Relaxed structures: TiSi

In TiSi, every Ti atom was replaced by Zr or Nb. Each began in the structure of TiSi, and the atoms and the lattice relaxed within its symmetry.

ZrSi (Cmmm), unstable to distortion according to a learned potential, relaxed in r2SCAN+rVV10 (VASP):
{"group": "Cmmm", "cell": {"a": 3.914, "b": 4.882, "c": 3.799}, "sites": [["Si", "2d", 0, 0, 0.5], ["Zr", "2b", 0, 0.5, 0]]}

NbSi (Cmmm), unstable to distortion according to a learned potential, relaxed in r2SCAN+rVV10 (VASP):
{"group": "Cmmm", "cell": {"a": 3.563, "b": 4.707, "c": 3.768}, "sites": [["Nb", "2b", 0, 0.5, 0], ["Si", "2d", 0, 0, 0.5]]}

ZrSi (Cmmm), held on the lattice of TiSi, relaxed in r2SCAN (VASP):
{"group": "Cmmm", "cell": {"a": 3.637, "b": 4.175, "c": 3.799}, "sites": [["Si", "2d", 0, 0, 0.5], ["Zr", "2b", 0, 0.5, 0]]}

ZrSi (Cmmm), held on the lattice of TiSi, relaxed in r2SCAN+rVV10 (VASP):
{"group": "Cmmm", "cell": {"a": 3.629, "b": 4.159, "c": 3.8}, "sites": [["Si", "2d", 0, 0, 0.5], ["Zr", "2b", 0, 0.5, 0]]}
